Relaxed structures: GaAlO3

In GaAlO3, one O atom in 24 (site 1 of 2) was replaced by N or F. All runs used one cell of 40 atoms, in which the atoms and the lattice relaxed.

F substituting for O (site 1 of 2) in GaAlO3 (R32), 1 in 24, relaxed in PBEsol (VASP):
{"group": "C2", "cell": {"a": 10.572, "b": 9.869, "c": 7.196, "beta": 95.03}, "sites": [["Al", "4c", 0.1033, 0.5003, 0.396], ["Al", "4c", 0.1079, 0.994, 0.3928], ["Al", "4c", 0.145, 0.7482, 0.097], ["Al", "4c", 0.1463, 0.2501, 0.1045], ["F", "2b", 0, 0.1512, 0.5], ["Ga", "4c", 0.1051, 0.4978, 0.8963], ["Ga", "4c", 0.1056, 0.0013, 0.8941], ["Ga", "4c", 0.1406, 0.7497, 0.6118], ["Ga", "4c", 0.1588, 0.2567, 0.61], ["O", "2a", 0, 0.3408, 0], ["O", "2a", 0, 0.8422, 0], ["O", "2b", 0, 0.6453, 0.5], ["O", "4c", 0.0714, 0.9312, 0.6427], ["O", "4c", 0.0742, 0.4265, 0.6458], ["O", "4c", 0.0786, 0.0806, 0.1627], ["O", "4c", 0.0789, 0.5785, 0.1581], ["O", "4c", 0.1675, 0.8264, 0.3368], ["O", "4c", 0.172, 0.3292, 0.3436], ["O", "4c", 0.1769, 0.6754, 0.8548], ["O", "4c", 0.1772, 0.1772, 0.8553], ["O", "4c", 0.248, 0.0913, 0.5001], ["O", "4c", 0.2492, 0.8957, 0.9984]]}
